Relaxed structures: GeSi7

One point defect at a time was put into GeSi7: Si vacancy (site 1 of 14); Ge-on-Si antisite (site 5 of 14); Ge interstitial. The perfect cell has 32 atoms. Its lattice was held, and the atoms relaxed.

GeSi7 (P1), relaxed in PBEsol (GPAW):
32
Lattice="0 -7.7442 0 8.4194 -1.9361 -0.0018 0.441 1.9361 10.0334" pbc="T T T"
Si 2.663 -7.745 0.603
Si 2.663 -3.872 0.603
Si 3.98 -5.808 0.9
Si 3.98 -1.936 0.9
Si 7.993 -7.745 1.862
Si 7.993 -3.873 1.862
Si 0.89 -3.872 2.154
Si 0.89 0 2.154
Ge 4.894 -5.809 3.126
Ge 4.894 -1.937 3.126
Si 6.261 -7.745 3.453
Si 6.261 -3.873 3.453
Ge 1.758 -3.872 4.397
Ge 1.758 0 4.397
Si 3.117 -5.808 4.736
Si 3.117 -1.936 4.736
Si 7.076 -7.744 5.661
Si 7.076 -3.872 5.661
Si 8.381 -5.808 5.994
Si 8.381 -1.935 5.994
Si 3.982 -5.808 6.918
Si 3.982 -1.936 6.918
Si 5.302 -3.872 7.216
Si 5.302 0 7.216
Si 0.876 -3.872 8.165
Si 0.876 0 8.165
Si 2.198 -5.808 8.462
Si 2.198 -1.936 8.462
Si 6.205 -3.872 9.394
Si 6.205 0 9.394
Si 7.521 -5.808 9.72
Si 7.521 -1.936 9.72

A neutral Si vacancy (site 1 of 14) in GeSi7 (P1), 32-atom cell, relaxed in PBEsol (GPAW):
31
Lattice="0 -7.7442 0 8.4194 -1.9361 -0.0018 0.441 1.9361 10.0334" pbc="T T T"
Si 2.842 -7.682 0.532
Si 2.754 -3.858 0.609
Si 4.038 -1.927 0.904
Si 8.043 -7.755 1.859
Si 8.04 -3.844 1.868
Si 0.943 -3.87 2.132
Si 1.009 0.019 2.089
Ge 4.88 -5.773 2.826
Ge 4.936 -1.915 3.136
Si 6.265 -7.685 3.408
Si 6.26 -3.888 3.453
Ge 1.773 -3.875 4.391
Ge 1.771 0.003 4.38
Si 3.172 -5.808 4.618
Si 3.135 -1.936 4.734
Si 7.054 -7.715 5.648
Si 7.029 -3.887 5.727
Si 8.387 -5.799 6.004
Si 8.347 -1.931 5.971
Si 3.951 -5.819 6.876
Si 3.975 -1.942 6.93
Si 5.291 0.002 7.224
Si 5.245 -3.892 7.345
Si 0.85 -3.858 8.195
Si 0.798 -0.043 8.191
Si 2.163 -5.835 8.467
Si 2.207 -1.937 8.495
Si 6.239 -0.025 9.396
Si 5.931 -3.937 9.672
Si 7.464 -5.786 9.766
Si 7.425 -2.03 9.78

A neutral Ge-on-Si antisite (site 5 of 14) in GeSi7 (P1), 32-atom cell, relaxed in PBEsol (GPAW):
32
Lattice="0 -7.7442 0 8.4194 -1.9361 -0.0018 0.441 1.9361 10.0334" pbc="T T T"
Si 2.671 -7.749 0.6
Si 2.673 -3.868 0.599
Si 3.982 -5.809 0.901
Si 3.992 -1.936 0.898
Ge 7.993 -7.745 1.861
Si 7.995 -3.873 1.861
Si 0.914 -3.846 2.157
Si 0.913 -0.027 2.159
Ge 4.886 -5.803 3.13
Ge 4.886 -1.942 3.131
Si 6.231 -7.745 3.479
Si 6.262 -3.872 3.454
Ge 1.755 -3.868 4.402
Ge 1.762 -0.004 4.403
Si 3.111 -5.804 4.739
Si 3.116 -1.939 4.745
Si 7.071 -7.744 5.671
Si 7.074 -3.871 5.662
Si 8.377 -5.807 5.989
Si 8.38 -1.936 5.993
Si 3.981 -5.807 6.918
Si 3.981 -1.936 6.919
Si 5.298 -3.869 7.214
Si 5.297 -0.001 7.22
Si 0.878 -3.871 8.154
Si 0.878 -0.001 8.162
Si 2.198 -5.808 8.462
Si 2.199 -1.936 8.462
Si 6.201 -3.868 9.388
Si 6.208 -0.004 9.389
Si 7.51 -5.807 9.683
Si 7.526 -1.938 9.718

A neutral Ge-on-Si antisite (site 5 of 14) in GeSi7 (P1), 32-atom cell, relaxed in r2SCAN (VASP):
32
Lattice="0 -7.7359 0 8.4154 -1.934 -0.0012 0.4415 1.934 10.0272" pbc="T T T"
Si 2.668 -7.74 0.604
Si 2.668 -3.864 0.603
Si 3.98 -5.803 0.905
Si 3.988 -1.934 0.902
Ge 7.987 -7.737 1.863
Si 7.989 -3.869 1.863
Si 0.909 -3.845 2.16
Si 0.909 -0.024 2.162
Ge 4.882 -5.798 3.129
Ge 4.882 -1.939 3.13
Si 6.224 -7.737 3.474
Si 6.252 -3.868 3.452
Ge 1.758 -3.864 4.397
Ge 1.763 -0.003 4.398
Si 3.109 -5.798 4.732
Si 3.113 -1.937 4.738
Si 7.071 -7.736 5.664
Si 7.074 -3.867 5.656
Si 8.379 -5.801 5.982
Si 8.381 -1.934 5.986
Si 3.98 -5.801 6.911
Si 3.981 -1.934 6.912
Si 5.3 -3.865 7.209
Si 5.298 -0.001 7.214
Si 0.879 -3.867 8.148
Si 0.879 0 8.156
Si 2.2 -5.802 8.457
Si 2.201 -1.934 8.457
Si 6.199 -3.865 9.385
Si 6.204 -0.003 9.386
Si 7.51 -5.801 9.681
Si 7.524 -1.935 9.713

A neutral Ge interstitial in GeSi7 (P1), 32-atom cell, relaxed in PBEsol (GPAW):
33
Lattice="0 -7.7442 0 8.4194 -1.9361 -0.0018 0.441 1.9361 10.0334" pbc="T T T"
Si 2.68 -7.774 0.584
Si 2.676 -3.844 0.572
Si 4.08 -5.807 0.798
Si 3.996 -1.938 0.898
Si 7.82 -3.884 1.819
Si 7.984 -7.748 1.855
Si 0.816 -3.75 2.132
Si 0.795 -0.134 2.124
Ge 2.2 -5.828 2.471
Ge 4.958 -5.837 3.134
Ge 4.872 -1.923 3.125
Si 6.295 -7.785 3.481
Si 6.216 -3.849 3.495
Ge 1.74 -3.821 4.439
Ge 1.703 -0.046 4.444
Si 3.135 -5.822 4.829
Si 3.138 -1.914 4.763
Si 7.08 -7.745 5.683
Si 7.083 -3.872 5.666
Si 8.358 -5.808 6.021
Si 8.352 -1.936 6.045
Si 4.001 -1.92 6.938
Si 4.025 -5.804 6.997
Si 5.308 -3.858 7.193
Si 5.314 0.003 7.228
Si 0.901 -3.874 8.162
Si 0.911 0.006 8.177
Si 2.199 -1.937 8.448
Si 2.199 -5.802 8.465
Si 6.304 -3.873 9.309
Si 6.215 0.015 9.391
Si 7.556 -5.825 9.705
Si 7.519 -1.907 9.656

A neutral Ge interstitial in GeSi7 (P1), 32-atom cell, relaxed in r2SCAN (VASP):
33
Lattice="0 -7.7359 0 8.4154 -1.934 -0.0012 0.4415 1.934 10.0272" pbc="T T T"
Si 2.677 -7.769 0.583
Si 2.673 -3.83 0.575
Si 4.065 -5.795 0.824
Si 4.007 -1.933 0.9
Si 7.829 -3.871 1.829
Si 7.976 -7.744 1.854
Si 0.82 -3.74 2.133
Si 0.811 -0.135 2.139
Ge 2.143 -5.81 2.433
Ge 4.953 -5.824 3.138
Ge 4.873 -1.92 3.128
Si 6.287 -7.77 3.481
Si 6.213 -3.845 3.49
Ge 1.743 -3.812 4.437
Ge 1.708 -0.057 4.449
Si 3.12 -5.821 4.786
Si 3.14 -1.916 4.764
Si 7.085 -7.739 5.677
Si 7.075 -3.87 5.664
Si 8.365 -5.8 6.015
Si 8.355 -1.94 6.039
Si 4.01 -1.923 6.932
Si 4.013 -5.804 6.962
Si 5.308 -3.866 7.197
Si 5.318 0.004 7.22
Si 0.906 -3.866 8.158
Si 0.905 0.006 8.175
Si 2.208 -1.929 8.445
Si 2.207 -5.796 8.455
Si 6.285 -3.871 9.321
Si 6.222 0.009 9.385
Si 7.555 -5.816 9.699
Si 7.517 -1.916 9.662
